Relaxed structures from a DFT study of Na on Zn's site in ZnO (P63mc)

They can include metastable forms, forms that only their symmetry keeps from distorting, and reference structures, such as a clean host or a free molecule. Many lattices were held, and may come from another functional.

A supercell with the defect (1 Na, 36 O and 35 Zn atoms, charge -1), relaxed in r2SCAN:
72
Lattice="9.7223 0 0 4.8612 8.4198 0 0 0 10.4402" pbc="T T T"
Na 9.725 1.874 0.005
Zn 4.864 4.68 0.003
O 3.241 1.87 1.987
O 6.475 1.87 1.987
O 4.858 4.676 1.986
O 8.097 4.679 1.987
O 11.342 4.679 1.987
O 6.48 7.479 1.987
O 9.719 7.483 1.968
O 12.959 7.479 1.987
O 9.719 1.869 2.193
Zn 1.618 0.932 2.621
Zn 4.858 0.929 2.598
Zn 8.097 0.932 2.621
Zn 3.234 3.738 2.603
Zn 6.481 3.738 2.603
Zn 9.719 3.74 2.622
Zn 4.857 6.549 2.603
Zn 8.102 6.548 2.598
Zn 11.336 6.548 2.598
O 1.643 0.926 4.618
O 4.864 0.932 4.579
O 8.085 0.926 4.618
O 3.249 3.748 4.584
O 6.478 3.748 4.584
O 9.725 3.767 4.618
O 4.864 6.544 4.584
O 8.11 6.554 4.579
O 11.34 6.554 4.579
Zn 3.253 1.877 5.218
Zn 6.476 1.877 5.218
Zn 9.726 1.874 5.182
Zn 4.865 4.68 5.232
Zn 8.098 4.686 5.218
Zn 11.354 4.686 5.218
Zn 6.487 7.477 5.218
Zn 9.726 7.487 5.227
Zn 12.965 7.477 5.218
O 3.254 1.88 7.185
O 6.463 1.88 7.185
O 9.72 1.869 7.174
O 4.858 4.676 7.208
O 8.081 4.684 7.185
O 11.358 4.684 7.185
O 6.477 7.463 7.185
O 9.719 7.482 7.204
O 12.962 7.463 7.185
Zn 1.62 0.931 7.816
Zn 4.858 0.937 7.848
Zn 8.095 0.931 7.816
Zn 3.233 3.737 7.842
Zn 6.482 3.737 7.842
Zn 9.719 3.744 7.815
Zn 8.095 6.544 7.848
Zn 11.343 6.544 7.848
Zn 4.857 6.55 7.842
O 1.768 0.854 9.734
O 7.958 0.853 9.734
O 9.725 3.913 9.734
O 4.863 0.94 9.816
O 3.249 3.747 9.821
O 6.478 3.747 9.821
O 4.863 6.544 9.821
O 8.101 6.549 9.816
O 11.348 6.549 9.816
Zn 3.238 1.864 10.435
Zn 6.491 1.865 10.434
Zn 8.116 4.679 10.434
Zn 11.335 4.679 10.434
Zn 6.489 7.497 10.435
Zn 9.725 7.486 10.416
Zn 12.962 7.497 10.434

A supercell with the defect (1 Na, 96 O and 95 Zn atoms, charge -1), relaxed in r2SCAN:
192
Lattice="12.9631 0 0 6.4815 11.2264 0 0 0 15.6603" pbc="T T T"
Zn 6.482 1.881 0.01
Zn 4.86 4.677 0.004
Zn 8.105 4.677 0.004
Zn 6.482 7.487 0.004
Zn 9.715 7.48 0.01
Zn 16.212 7.48 0.01
O 3.25 1.871 1.987
O 6.481 1.874 1.994
O 9.712 1.871 1.987
O 4.862 4.678 1.988
O 8.101 4.678 1.989
O 11.337 4.685 1.987
O 14.588 4.686 1.987
O 6.481 7.483 1.988
O 9.719 7.482 1.994
O 12.962 7.484 1.981
O 16.206 7.482 1.994
O 8.106 10.282 1.987
O 11.342 10.29 1.98
O 14.582 10.29 1.981
O 17.819 10.282 1.986
O 12.962 1.871 2.195
Zn 1.623 0.933 2.613
Zn 4.86 0.933 2.608
Zn 8.101 0.933 2.608
Zn 11.339 0.933 2.614
Zn 3.234 3.738 2.606
Zn 6.481 3.743 2.612
Zn 9.727 3.738 2.606
Zn 12.963 3.745 2.614
Zn 4.862 6.547 2.612
Zn 8.1 6.547 2.612
Zn 11.343 6.549 2.608
Zn 14.581 6.549 2.608
Zn 6.481 9.361 2.606
Zn 9.723 9.356 2.608
Zn 12.962 9.355 2.6
Zn 16.202 9.356 2.608
O 1.644 0.922 4.619
O 4.867 0.934 4.593
O 8.097 0.934 4.594
O 11.32 0.922 4.619
O 3.245 3.744 4.594
O 6.482 3.744 4.595
O 9.719 3.744 4.594
O 12.964 3.769 4.619
O 4.863 6.548 4.595
O 8.101 6.548 4.595
O 11.342 6.555 4.593
O 14.585 6.555 4.593
O 6.482 9.351 4.594
O 9.727 9.351 4.593
O 12.964 9.356 4.586
O 16.2 9.352 4.594
Zn 3.248 1.873 5.22
Zn 6.482 1.873 5.219
Zn 9.717 1.873 5.22
Zn 12.964 1.871 5.158
Zn 4.863 4.678 5.22
Zn 8.102 4.678 5.219
Zn 11.339 4.683 5.22
Zn 14.589 4.683 5.22
Zn 6.482 7.484 5.22
Zn 9.722 7.484 5.219
Zn 12.964 7.486 5.216
Zn 16.205 7.484 5.219
Zn 8.105 10.285 5.22
Zn 11.345 10.29 5.216
Zn 14.583 10.29 5.216
Zn 17.823 10.285 5.22
O 3.247 1.872 7.204
O 6.481 1.873 7.2
O 9.716 1.872 7.204
O 12.963 1.871 7.167
O 4.865 4.68 7.2
O 8.097 4.68 7.2
O 11.338 4.682 7.203
O 14.588 4.682 7.203
O 6.481 7.479 7.201
O 9.72 7.483 7.2
O 12.962 7.487 7.198
O 16.205 7.483 7.2
O 8.103 10.284 7.203
O 11.345 10.289 7.198
O 14.58 10.289 7.198
O 17.822 10.284 7.203
Zn 1.612 0.939 7.806
Zn 4.863 0.932 7.828
Zn 8.099 0.933 7.828
Zn 11.35 0.939 7.806
Zn 3.243 3.743 7.824
Zn 6.481 3.742 7.835
Zn 9.718 3.744 7.824
Zn 12.962 3.734 7.806
Zn 4.86 6.548 7.835
Zn 8.101 6.548 7.835
Zn 11.343 6.552 7.828
Zn 14.582 6.552 7.828
Zn 6.481 9.351 7.824
Zn 9.725 9.354 7.829
Zn 12.962 9.355 7.835
Zn 16.2 9.354 7.829
O 1.619 0.937 9.789
O 4.867 0.932 9.805
O 8.098 0.932 9.805
O 11.345 0.937 9.789
O 3.248 3.746 9.799
O 6.482 3.743 9.814
O 9.717 3.746 9.799
O 12.964 3.741 9.789
O 4.862 6.549 9.814
O 8.102 6.549 9.814
O 11.344 6.555 9.805
O 14.583 6.555 9.805
O 6.482 9.349 9.799
O 9.729 9.354 9.805
O 12.964 9.356 9.813
O 16.199 9.354 9.805
Zn 3.241 1.872 10.423
Zn 6.483 1.871 10.446
Zn 9.725 1.872 10.422
Zn 12.964 1.872 10.437
Zn 4.861 4.678 10.45
Zn 8.104 4.678 10.45
Zn 11.344 4.677 10.423
Zn 14.584 4.677 10.423
Zn 6.482 7.487 10.45
Zn 9.724 7.486 10.447
Zn 12.964 7.484 10.449
Zn 16.203 7.486 10.446
Zn 8.102 10.293 10.423
Zn 11.343 10.292 10.449
Zn 14.585 10.292 10.449
Zn 17.826 10.293 10.422
O 3.252 1.879 12.391
O 6.481 1.871 12.42
O 9.709 1.879 12.391
O 12.962 1.871 12.41
O 4.862 4.678 12.426
O 8.1 4.678 12.426
O 11.328 4.683 12.391
O 14.596 4.683 12.391
O 6.481 7.482 12.426
O 9.722 7.484 12.421
O 12.962 7.483 12.425
O 16.203 7.484 12.421
O 8.099 10.276 12.391
O 11.341 10.291 12.425
O 14.583 10.291 12.425
O 17.825 10.275 12.391
Zn 1.628 0.93 13.045
Zn 11.333 0.93 13.043
Zn 12.962 3.751 13.044
Zn 4.853 0.94 13.058
Zn 8.108 0.94 13.059
Zn 3.232 3.737 13.053
Zn 6.481 3.739 13.056
Zn 9.729 3.736 13.053
Zn 4.858 6.55 13.056
Zn 8.103 6.55 13.056
Zn 11.341 6.539 13.059
Zn 14.583 6.539 13.059
Zn 6.48 9.364 13.053
Zn 9.713 9.359 13.058
Zn 12.962 9.354 13.06
Zn 16.21 9.359 13.059
O 1.784 0.842 14.96
O 11.18 0.842 14.96
O 4.892 0.937 15.032
O 8.072 0.936 15.032
O 3.249 3.747 15.034
O 6.482 3.749 15.037
O 9.715 3.746 15.034
O 12.963 3.932 14.96
O 4.867 6.546 15.037
O 8.096 6.546 15.037
O 11.328 6.575 15.032
O 14.6 6.575 15.032
O 6.481 9.348 15.034
O 9.737 9.33 15.032
O 16.19 9.329 15.032
O 12.963 9.356 15.037
Zn 3.248 1.863 15.654
Zn 9.716 1.862 15.654
Na 12.962 1.872 15.658
Zn 11.347 4.689 15.655
Zn 14.58 4.689 15.654
Zn 12.964 7.477 15.651
Zn 8.113 10.29 15.655
Zn 11.337 10.295 15.651
Zn 14.59 10.295 15.651
Zn 17.813 10.29 15.654

A supercell with the defect (1 Na, 36 O and 35 Zn atoms, charge -1), relaxed in HSE06 with r2SCAN's correction to the forces for the k-mesh:
72
Lattice="9.7644 0 0 4.8822 8.4562 0 0 0 10.4873" pbc="T T T"
Na 9.768 1.882 0.006
Zn 4.885 4.7 0.001
O 3.255 1.877 1.995
O 6.504 1.878 1.996
O 4.88 4.696 1.994
O 8.133 4.698 1.996
O 11.39 4.698 1.995
O 6.509 7.512 1.996
O 9.762 7.515 1.981
O 13.015 7.512 1.996
O 9.761 1.877 2.209
Zn 1.623 0.937 2.637
Zn 4.878 0.935 2.609
Zn 8.133 0.937 2.637
Zn 3.248 3.754 2.612
Zn 6.51 3.754 2.612
Zn 9.761 3.754 2.637
Zn 4.879 6.579 2.612
Zn 8.136 6.576 2.608
Zn 11.386 6.575 2.609
O 1.649 0.93 4.642
O 4.884 0.936 4.601
O 8.119 0.93 4.642
O 3.262 3.763 4.604
O 6.506 3.763 4.604
O 9.766 3.782 4.642
O 4.884 6.572 4.604
O 8.144 6.581 4.601
O 11.389 6.581 4.601
Zn 3.266 1.885 5.241
Zn 6.504 1.885 5.242
Zn 9.767 1.881 5.211
Zn 8.132 4.706 5.241
Zn 11.401 4.706 5.241
Zn 6.514 7.509 5.242
Zn 9.767 7.519 5.246
Zn 13.02 7.51 5.242
Zn 4.885 4.7 5.251
O 3.269 1.89 7.217
O 6.493 1.889 7.218
O 9.763 1.878 7.213
O 4.881 4.697 7.238
O 8.117 4.704 7.217
O 11.408 4.705 7.217
O 6.506 7.496 7.217
O 9.763 7.516 7.234
O 13.02 7.497 7.218
Zn 1.63 0.935 7.856
Zn 4.88 0.942 7.881
Zn 8.13 0.935 7.857
Zn 3.249 3.755 7.875
Zn 6.511 3.754 7.875
Zn 9.762 3.762 7.855
Zn 4.88 6.579 7.875
Zn 8.132 6.574 7.88
Zn 11.392 6.574 7.881
O 1.777 0.856 9.78
O 7.991 0.856 9.781
O 9.766 3.93 9.78
O 4.884 0.943 9.858
O 3.262 3.763 9.864
O 6.506 3.763 9.864
O 4.884 6.573 9.864
O 8.137 6.578 9.858
O 11.394 6.578 9.858
Zn 3.252 1.87 10.478
Zn 6.517 1.87 10.479
Zn 8.152 4.701 10.479
Zn 11.381 4.701 10.478
Zn 6.519 7.529 10.479
Zn 9.767 7.519 10.464
Zn 13.014 7.529 10.479

A supercell with the defect (1 Na, 36 O and 35 Zn atoms, charge -1), relaxed in PBEsol with r2SCAN's correction to the forces for the k-mesh:
72
Lattice="9.708 0 0 4.854 8.4074 0 0 0 10.449" pbc="T T T"
Na 9.715 1.874 0.013
Zn 4.858 4.674 0.004
O 3.234 1.865 1.984
O 6.465 1.866 1.985
O 4.85 4.668 1.984
O 8.085 4.67 1.985
O 11.323 4.67 1.984
O 6.469 7.468 1.985
O 9.704 7.471 1.968
O 12.939 7.468 1.985
O 9.703 1.865 2.204
Zn 1.615 0.929 2.631
Zn 4.849 0.928 2.601
Zn 8.082 0.929 2.63
Zn 3.228 3.731 2.605
Zn 6.47 3.731 2.605
Zn 9.703 3.735 2.631
Zn 4.849 6.539 2.606
Zn 8.088 6.537 2.601
Zn 11.318 6.537 2.601
O 1.641 0.925 4.623
O 4.857 0.931 4.58
O 8.073 0.925 4.623
O 3.245 3.743 4.584
O 6.469 3.742 4.585
O 9.711 3.762 4.623
O 4.857 6.534 4.585
O 8.098 6.544 4.58
O 11.324 6.545 4.58
Zn 3.25 1.876 5.224
Zn 6.466 1.875 5.225
Zn 9.712 1.871 5.191
Zn 4.858 4.674 5.237
Zn 8.085 4.68 5.224
Zn 11.338 4.68 5.224
Zn 6.477 7.466 5.224
Zn 9.712 7.476 5.231
Zn 12.946 7.466 5.225
O 3.249 1.878 7.189
O 6.454 1.878 7.189
O 9.705 1.867 7.182
O 4.851 4.669 7.212
O 8.069 4.677 7.189
O 11.341 4.677 7.189
O 6.467 7.452 7.189
O 9.705 7.471 7.206
O 12.943 7.452 7.189
Zn 1.619 0.929 7.824
Zn 8.082 0.929 7.826
Zn 3.229 3.732 7.85
Zn 9.704 3.74 7.824
Zn 4.851 0.935 7.855
Zn 6.472 3.731 7.85
Zn 4.85 6.54 7.85
Zn 8.083 6.534 7.855
Zn 11.325 6.535 7.855
O 1.77 0.85 9.739
O 7.948 0.853 9.741
O 9.711 3.912 9.739
O 4.858 0.939 9.821
O 3.244 3.742 9.827
O 6.47 3.742 9.827
O 4.857 6.536 9.827
O 8.091 6.54 9.821
O 11.331 6.541 9.821
Zn 3.235 1.861 10.443
Zn 6.482 1.861 10.444
Zn 8.105 4.674 10.444
Zn 11.319 4.675 10.443
Zn 6.482 7.486 10.444
Zn 9.712 7.476 10.426
Zn 12.942 7.487 10.444
